Relaxed structures: GaAl3As3Bi

Films of GaAl3As3Bi with (11-20) faces were cut to different thicknesses. Each has the bulk's composition, and bare surfaces. Indices refer to the conventional cell of the ordered crystal (R3m). The in-plane lattice was held at the bulk's, and all atoms relaxed.

The (11-20) surface of GaAl3As3Bi (R3m), 4.1 Å film, relaxed in r2SCAN (VASP):
16
Lattice="13.7426 0.0016 0 -1.2403 7.0399 0 0 0 15.0638" pbc="T T F"
Bi 6.967 5.059 5.912
As 0.732 1.521 6.39
As 10.803 3.198 6.378
As 3.162 6.91 6.383
Al 9.391 5 7.218
Al 2.978 1.603 7.32
Ga 13.054 3.28 7.278
Al 5.428 6.877 7.279
Al 2.358 5.123 7.744
Al 10.012 1.48 7.846
Al 6.048 3.357 7.785
Ga 12.434 6.8 7.786
As 3.782 3.39 8.681
As 0.112 5.041 8.674
As 10.183 6.718 8.686
Bi 7.587 1.539 9.152

The (11-20) surface of GaAl3As3Bi (R3m), 4.1 Å film, relaxed in PBEsol (VASP):
16
Lattice="13.7426 0.0025 0 -1.2398 7.0373 0 0 0 15.0638" pbc="T T F"
Bi 6.975 5.082 5.91
As 0.731 1.522 6.375
As 10.807 3.197 6.352
As 3.169 6.918 6.357
Al 9.384 4.979 7.247
Al 2.976 1.6 7.339
Ga 13.05 3.276 7.286
Al 5.424 6.864 7.312
Al 2.356 5.118 7.725
Al 10.004 1.461 7.817
Al 6.044 3.346 7.752
Ga 12.43 6.795 7.778
As 3.789 3.399 8.707
As 0.111 5.04 8.689
As 10.187 6.716 8.712
Bi 7.595 1.563 9.154

The (11-20) surface of GaAl3As3Bi (R3m), 6.2 Å film, relaxed in r2SCAN (VASP):
24
Lattice="13.7426 0.0016 0 -1.2403 7.0399 0 0 0 17.1277" pbc="T T F"
Bi 6.88 4.737 5.979
As 0.625 1.321 6.363
As 10.761 3.103 6.354
As 2.976 6.596 6.364
Al 5.356 6.822 6.781
Al 9.449 5.088 6.917
Al 2.968 1.55 6.971
Ga 13.099 3.318 6.952
Ga 0.149 0.191 8.564
Bi 7.605 1.546 8.564
Al 10.325 2.026 8.564
As 3.738 3.284 8.564
Al 6.178 3.872 8.564
As 0.106 5.021 8.564
Al 2.538 5.5 8.564
As 10.175 6.787 8.564
Al 2.968 1.55 10.156
Ga 13.099 3.318 10.175
Al 9.449 5.088 10.211
Al 5.356 6.822 10.347
As 0.625 1.321 10.765
As 10.761 3.103 10.774
As 2.976 6.596 10.764
Bi 6.88 4.737 11.149

The (11-20) surface of GaAl3As3Bi (R3m), 6.2 Å film, relaxed in PBEsol (VASP):
24
Lattice="13.7426 0.0025 0 -1.2398 7.0373 0 0 0 17.1277" pbc="T T F"
Bi 6.878 4.733 5.984
As 10.764 3.092 6.334
As 2.976 6.578 6.347
As 0.614 1.306 6.356
Al 5.359 6.816 6.823
Al 9.441 5.069 6.944
Al 2.962 1.534 6.994
Ga 13.098 3.31 6.97
Ga 0.153 0.2 8.564
Bi 7.618 1.589 8.564
Al 10.347 2.054 8.564
As 3.737 3.294 8.564
Al 6.171 3.918 8.564
As 0.11 5.025 8.564
Al 2.548 5.518 8.564
As 10.179 6.798 8.564
Al 2.962 1.534 10.134
Ga 13.098 3.31 10.158
Al 9.441 5.069 10.184
Al 5.359 6.816 10.305
As 0.614 1.306 10.772
As 10.764 3.092 10.794
As 2.976 6.578 10.781
Bi 6.878 4.733 11.144

The (11-20) surface of GaAl3As3Bi (R3m), 8.3 Å film, relaxed in r2SCAN (VASP):
32
Lattice="13.7426 0.0016 0 -1.2403 7.0399 0 0 0 19.1915" pbc="T T F"
Bi 6.906 4.769 5.803
As 0.61 1.319 6.381
As 10.77 3.1 6.397
As 2.962 6.586 6.384
Al 5.348 6.726 6.842
Al 9.391 5.023 7.015
Al 2.924 1.496 7.092
Ga 13.085 3.279 7.1
Al 6.133 3.732 8.255
Ga 0.097 0.101 8.474
Al 10.26 1.915 8.488
Al 2.526 5.425 8.504
Bi 7.553 1.457 8.614
As 3.722 3.229 8.599
As 10.151 6.72 8.608
As 0.09 4.973 8.667
As 0.71 1.453 10.524
As 10.771 3.2 10.583
Bi 6.933 4.977 10.577
As 3.102 6.749 10.593
Al 3.146 1.905 10.688
Ga -0.523 3.621 10.718
Al 9.64 5.435 10.704
Al 6.753 0.212 10.937
Al 2.303 5.016 12.099
Ga 12.465 6.799 12.091
Al 10.011 1.503 12.177
Al 5.968 3.206 12.349
As 3.582 3.066 12.808
As -0.011 4.839 12.81
As 10.15 6.619 12.795
Bi 7.526 1.249 13.388

The (11-20) surface of GaAl3As3Bi (R3m), 8.3 Å film, relaxed in PBEsol (VASP):
32
Lattice="13.7426 0.0025 0 -1.2398 7.0373 0 0 0 19.1915" pbc="T T F"
Bi 6.908 4.783 5.784
As 0.602 1.313 6.375
As 10.771 3.09 6.382
As 2.965 6.573 6.367
Al 5.35 6.708 6.904
Al 2.916 1.475 7.133
Ga 13.081 3.27 7.131
Al 9.367 4.991 7.06
Al 6.137 3.751 8.222
Ga 0.096 0.108 8.473
Al 10.268 1.923 8.488
Al 2.534 5.431 8.502
As 3.731 3.237 8.61
As 10.155 6.723 8.614
Bi 7.558 1.48 8.65
As 0.092 4.98 8.68
As 0.712 1.461 10.511
Bi 6.938 4.999 10.541
As 10.775 3.205 10.578
As 3.111 6.755 10.582
Al 3.154 1.913 10.689
Ga -0.524 3.627 10.719
Al 9.648 5.441 10.704
Al 6.757 0.232 10.969
Al 9.987 1.472 12.132
Al 2.296 4.994 12.059
Ga 12.462 6.789 12.06
Al 5.97 3.189 12.288
As 3.585 3.054 12.825
As -0.018 4.832 12.817
As 10.151 6.608 12.809
Bi 7.528 1.265 13.407

The (11-20) surface of GaAl3As3Bi (R3m), 10.3 Å film, relaxed in r2SCAN (VASP):
40
Lattice="13.7426 0.0016 0 -1.2403 7.0399 0 0 0 21.2553" pbc="T T F"
Bi 6.902 4.7 5.819
As 0.588 1.289 6.435
As 10.756 3.079 6.421
As 2.919 6.54 6.399
Al 5.32 6.682 6.735
Al 9.388 5.014 7.015
Al 2.909 1.467 7.096
Ga 13.065 3.259 7.107
Al 6.131 3.698 8.299
Bi 7.567 1.433 8.421
Al 10.26 1.904 8.529
Al 2.503 5.405 8.546
Ga 0.105 0.105 8.562
As 3.712 3.217 8.59
As 0.08 4.967 8.647
As 10.157 6.721 8.604
Al 6.703 0.128 10.628
As 0.69 1.406 10.628
Al 3.147 1.876 10.628
As 10.765 3.16 10.628
Ga -0.533 3.597 10.628
Bi 6.913 4.902 10.628
Al 9.616 5.394 10.628
As 3.044 6.686 10.628
As 0.08 4.967 12.608
Ga 0.105 0.105 12.693
Al 10.26 1.904 12.726
As 3.712 3.217 12.666
Al 2.503 5.405 12.709
As 10.157 6.721 12.652
Bi 7.567 1.433 12.834
Al 6.131 3.698 12.957
Ga 13.065 3.259 14.149
Al 2.909 1.467 14.159
Al 9.388 5.014 14.24
Al 5.32 6.682 14.521
As 0.588 1.289 14.82
As 10.756 3.079 14.834
As 2.919 6.54 14.856
Bi 6.902 4.7 15.437

The (11-20) surface of GaAl3As3Bi (R3m), 10.3 Å film, relaxed in PBEsol (VASP):
40
Lattice="13.7426 0.0025 0 -1.2398 7.0373 0 0 0 21.2553" pbc="T T F"
Bi 6.902 4.687 5.821
As 0.577 1.284 6.433
As 10.754 3.07 6.41
As 2.912 6.526 6.382
Al 5.317 6.656 6.774
Al 2.902 1.451 7.133
Ga 13.059 3.256 7.131
Al 9.366 4.985 7.062
Al 6.136 3.711 8.295
Bi 7.575 1.442 8.424
Al 10.268 1.914 8.532
Al 2.507 5.414 8.545
Ga 0.107 0.114 8.566
As 3.718 3.228 8.594
As 10.163 6.728 8.604
As 0.081 4.975 8.653
Al 6.705 0.135 10.628
As 0.69 1.409 10.628
Al 3.151 1.884 10.628
As 10.774 3.167 10.628
Ga -0.526 3.598 10.628
Bi 6.923 4.902 10.628
Al 9.624 5.4 10.628
As 3.043 6.689 10.628
As 0.081 4.975 12.602
Ga 0.107 0.114 12.69
Al 10.268 1.914 12.723
As 3.718 3.228 12.661
Al 2.507 5.414 12.711
As 10.163 6.728 12.651
Bi 7.575 1.442 12.831
Al 6.136 3.711 12.96
Al 2.902 1.451 14.122
Ga 13.059 3.256 14.124
Al 9.366 4.985 14.193
Al 5.317 6.656 14.481
As 0.577 1.284 14.823
As 10.754 3.07 14.845
As 2.912 6.526 14.873
Bi 6.902 4.687 15.434
